Relaxed structures: InGaAlAs3

The outermost plane of As on both faces of a (100) film of InGaAlAs3 was replaced by P or Sb. The film has 24 atoms in its cell. They relaxed, at the in-plane lattice that an earlier step gave it.

A (100) film of InGaAlAs3, about 8 Å thick ({100} on the underlying tetragonal axes), relaxed in PBEsol (VASP):
24
Lattice="4.116 0 0 0 17.4403 0 0 0 19.1637" pbc="T T F"
As 0 4.171 6.192
As 0 10.125 6.267
As 0 16.293 6.274
Al 2.058 3.106 7.026
Ga 2.058 9.019 7.03
In 2.058 14.899 6.986
In 0 5.596 8.419
Al 0 11.419 8.366
As 2.058 12.804 8.518
Ga 0 17.38 8.481
As 2.058 7.21 8.643
As 2.058 1.339 8.702
As 0 10.059 10.461
As 0 15.93 10.521
As 0 4.083 10.646
Ga 2.058 8.66 10.682
In 2.058 14.316 10.745
Al 2.058 2.699 10.797
Ga 0 0.299 12.134
Al 0 11.826 12.138
In 0 6.179 12.177
As 2.058 1.405 12.897
As 2.058 7.573 12.889
As 2.058 12.891 12.972

A (100) film of InGaAlAs3, about 8 Å thick ({100} on the underlying tetragonal axes), with P for the outermost As, relaxed in PBEsol (VASP):
24
Lattice="4.116 0 0 0 17.4403 0 0 0 19.7857" pbc="T T F"
P 0 4.124 6.653
P 0 10.105 6.727
P 0 16.245 6.736
In 2.058 14.944 7.34
Al 2.058 3.137 7.356
Ga 2.058 9.068 7.366
In 0 5.595 8.731
Al 0 11.416 8.686
As 2.058 12.804 8.813
Ga 0 17.375 8.8
As 2.058 7.212 8.926
As 2.058 1.336 8.993
As 0 10.056 10.793
As 0 15.932 10.859
As 0 4.084 10.973
Ga 2.058 8.655 10.986
Al 2.058 2.696 11.1
In 2.058 14.315 11.055
Ga 0 0.348 12.42
In 0 6.224 12.445
Al 0 11.857 12.43
P 2.058 7.525 13.05
P 2.058 1.385 13.058
P 2.058 12.844 13.132

A (100) film of InGaAlAs3, about 8 Å thick ({100} on the underlying tetragonal axes), with Sb for the outermost As, relaxed in PBEsol (VASP):
24
Lattice="4.116 0 0 0 17.4403 0 0 0 19.7857" pbc="T T F"
Sb 0 4.245 6.239
Sb 0 10.137 6.307
Sb 0 16.377 6.316
In 2.058 14.816 7.228
Al 2.058 3.037 7.309
Ga 2.058 8.919 7.306
In 0 5.611 8.715
Al 0 11.441 8.651
Ga 0 17.405 8.767
As 2.058 12.811 8.863
As 2.058 7.212 9.013
As 2.058 1.351 9.06
As 0 10.071 10.726
As 0 15.932 10.773
As 0 4.091 10.923
Ga 2.058 8.685 11.018
Al 2.058 2.72 11.135
In 2.058 14.331 11.07
Ga 0 0.198 12.479
Al 0 11.757 12.477
In 0 6.096 12.558
Sb 2.058 1.417 13.479
Sb 2.058 7.657 13.469
Sb 2.058 12.965 13.547
